Relaxed structures: MgZn5O6

Biaxial strain was applied to MgZn5O6 in the (0001) plane. Positive strain is tensile. The atoms and the rest of the lattice relaxed, so that the only stress is the imposed one.

MgZn5O6 (R3), -2% biaxial strain in the (0001) plane, relaxed in PBE (VASP):
{"group": "R3", "cell": {"a": 5.58, "c": 16.146}, "sites": [["Mg", "3a", 0, 0, 0.6656], ["O", "3a", 0, 0, 0.2082], ["O", "3a", 0, 0, 0.543], ["O", "3a", 0, 0, 0.8745], ["O", "9b", 0, 0.6694, 0.7077], ["Zn", "3a", 0, 0, 0.3322], ["Zn", "3a", 0, 0, 0.9987], ["Zn", "9b", 0.0023, 0.6675, 0.1647]]}

MgZn5O6 (R3), -1% biaxial strain in the (0001) plane, relaxed in PBE (VASP):
{"group": "R3", "cell": {"a": 5.637, "c": 16.002}, "sites": [["Mg", "3a", 0, 0, 0.6664], ["O", "3a", 0, 0, 0.2075], ["O", "3a", 0, 0, 0.5423], ["O", "3a", 0, 0, 0.8736], ["O", "9b", 0.0001, 0.6692, 0.7069], ["Zn", "3a", 0, 0, 0.333], ["Zn", "3a", 0, 0, 0.9994], ["Zn", "9b", 0.0024, 0.6677, 0.1655]]}

MgZn5O6 (R3), +1% biaxial strain in the (0001) plane, relaxed in PBE (VASP):
{"group": "R3", "cell": {"a": 5.751, "c": 15.702}, "sites": [["Mg", "3a", 0, 0, 0.3319], ["O", "3a", 0, 0, 0.1284], ["O", "3a", 0, 0, 0.459], ["O", "3a", 0, 0, 0.7941], ["O", "9b", 0.0019, 0.6668, 0.9613], ["Zn", "3a", 0, 0, 0.6654], ["Zn", "3a", 0, 0, 0.9993], ["Zn", "9b", 0.0012, 0.6652, 0.1662]]}

MgZn5O6 (R3), +2% biaxial strain in the (0001) plane, relaxed in PBE (VASP):
{"group": "R3", "cell": {"a": 5.808, "c": 15.54}, "sites": [["Mg", "3a", 0, 0, 0.3308], ["O", "3a", 0, 0, 0.1296], ["O", "3a", 0, 0, 0.4596], ["O", "3a", 0, 0, 0.7949], ["O", "9b", 0.0016, 0.6669, 0.9621], ["Zn", "3a", 0, 0, 0.6645], ["Zn", "3a", 0, 0, 0.9987], ["Zn", "9b", 0.0012, 0.6648, 0.1654]]}

MgZn5O6 (R3), +2% biaxial strain in the (0001) plane, other dimensions held, relaxed in PBE (VASP):
{"group": "R3", "cell": {"a": 5.808, "c": 15.855}, "sites": [["Mg", "3a", 0, 0, 0.3321], ["O", "3a", 0, 0, 0.1283], ["O", "3a", 0, 0, 0.4591], ["O", "3a", 0, 0, 0.794], ["O", "9b", 0.0018, 0.6668, 0.9612], ["Zn", "3a", 0, 0, 0.6654], ["Zn", "3a", 0, 0, 0.9993], ["Zn", "9b", 0.0011, 0.6651, 0.1663]]}
